Relaxed structures: Sc2Sb2Se3Te3

In Sc2Sb2Se3Te3, every Sc atom was replaced by Ga or In. Each began in the structure of Sc2Sb2Se3Te3, and the atoms and the lattice relaxed within its symmetry.

Sc2Sb2Se3Te3 (Imm2), unstable to distortion according to a learned potential, relaxed in r2SCAN (VASP):
{"group": "Imm2", "cell": {"a": 3.868, "b": 5.54, "c": 26.415}, "sites": [["Sb", "2b", 0, 0.5, 0.0856], ["Sb", "2b", 0, 0.5, 0.9015], ["Sc", "2b", 0, 0.5, 0.2999], ["Sc", "2b", 0, 0.5, 0.7199], ["Se", "2a", 0, 0, 0.2928], ["Se", "2a", 0, 0, 0.4758], ["Se", "2a", 0, 0, 0.8716], ["Te", "2a", 0, 0, 0.1354], ["Te", "2a", 0, 0, 0.7163], ["Te", "2b", 0, 0.5, 0.5013]]}

Sc2Sb2Se3Te3 (Imm2), unstable to distortion according to a learned potential, relaxed in PBEsol (VASP):
{"group": "Imm2", "cell": {"a": 3.763, "b": 5.472, "c": 25.624}, "sites": [["Sb", "2b", 0, 0.5, 0.0836], ["Sb", "2b", 0, 0.5, 0.9002], ["Sc", "2b", 0, 0.5, 0.2967], ["Sc", "2b", 0, 0.5, 0.7226], ["Se", "2a", 0, 0, 0.2973], ["Se", "2a", 0, 0, 0.4786], ["Se", "2a", 0, 0, 0.8714], ["Te", "2a", 0, 0, 0.1355], ["Te", "2a", 0, 0, 0.7091], ["Te", "2b", 0, 0.5, 0.5049]]}

Ga2Sb2Se3Te3 (Imm2), unstable to distortion according to a learned potential, relaxed in PBEsol (VASP):
{"group": "Imm2", "cell": {"a": 3.946, "b": 5.936, "c": 21.74}, "sites": [["Ga", "2b", 0, 0.5, 0.3049], ["Ga", "2b", 0, 0.5, 0.709], ["Sb", "2b", 0, 0.5, 0.1015], ["Sb", "2b", 0, 0.5, 0.8936], ["Se", "2a", 0, 0, 0.2969], ["Se", "2a", 0, 0, 0.4928], ["Se", "2a", 0, 0, 0.8855], ["Te", "2a", 0, 0, 0.113], ["Te", "2a", 0, 0, 0.7052], ["Te", "2b", 0, 0.5, 0.4977]]}

In2Sb2Se3Te3 (Imm2), unstable to distortion according to a learned potential, relaxed in r2SCAN (VASP):
{"group": "Imm2", "cell": {"a": 4.222, "b": 6.335, "c": 21.46}, "sites": [["In", "2b", 0, 0.5, 0.3093], ["In", "2b", 0, 0.5, 0.71], ["Sb", "2b", 0, 0.5, 0.0995], ["Sb", "2b", 0, 0.5, 0.9003], ["Se", "2a", 0, 0, 0.2991], ["Se", "2a", 0, 0, 0.4878], ["Se", "2a", 0, 0, 0.8968], ["Te", "2a", 0, 0, 0.1018], ["Te", "2a", 0, 0, 0.6966], ["Te", "2b", 0, 0.5, 0.4988]]}

In2Sb2Se3Te3 (Imm2), unstable to distortion according to a learned potential, relaxed in PBEsol (VASP) (doubtful: it relaxed to a cell whose proportions differ from the given one's by over 8%):
{"group": "Imm2", "cell": {"a": 4.382, "b": 6.125, "c": 20.435}, "sites": [["In", "2b", 0, 0.5, 0.3075], ["In", "2b", 0, 0.5, 0.7096], ["Sb", "2b", 0, 0.5, 0.0942], ["Sb", "2b", 0, 0.5, 0.8976], ["Se", "2a", 0, 0, 0.3046], ["Se", "2a", 0, 0, 0.4936], ["Se", "2a", 0, 0, 0.898], ["Te", "2a", 0, 0, 0.1022], ["Te", "2a", 0, 0, 0.6964], ["Te", "2b", 0, 0.5, 0.4963]]}

Ga2Sb2Se3Te3 (Imm2), held on the lattice of Sc2Sb2Se3Te3, relaxed in r2SCAN (VASP):
{"group": "Imm2", "cell": {"a": 3.868, "b": 5.54, "c": 26.419}, "sites": [["Ga", "2b", 0, 0.5, 0.2989], ["Ga", "2b", 0, 0.5, 0.7216], ["Sb", "2b", 0, 0.5, 0.1053], ["Sb", "2b", 0, 0.5, 0.8876], ["Se", "2a", 0, 0, 0.2943], ["Se", "2a", 0, 0, 0.4639], ["Se", "2a", 0, 0, 0.8671], ["Te", "2a", 0, 0, 0.1449], ["Te", "2a", 0, 0, 0.7226], ["Te", "2b", 0, 0.5, 0.4938]]}

Ga2Sb2Se3Te3 (Imm2), held on the lattice of Sc2Sb2Se3Te3, relaxed in PBEsol (VASP):
{"group": "Imm2", "cell": {"a": 3.763, "b": 5.472, "c": 25.625}, "sites": [["Ga", "2b", 0, 0.5, 0.2996], ["Ga", "2b", 0, 0.5, 0.7204], ["Sb", "2b", 0, 0.5, 0.0908], ["Sb", "2b", 0, 0.5, 0.8915], ["Se", "2a", 0, 0, 0.296], ["Se", "2a", 0, 0, 0.4739], ["Se", "2a", 0, 0, 0.8705], ["Te", "2a", 0, 0, 0.1377], ["Te", "2a", 0, 0, 0.7164], ["Te", "2b", 0, 0.5, 0.5033]]}
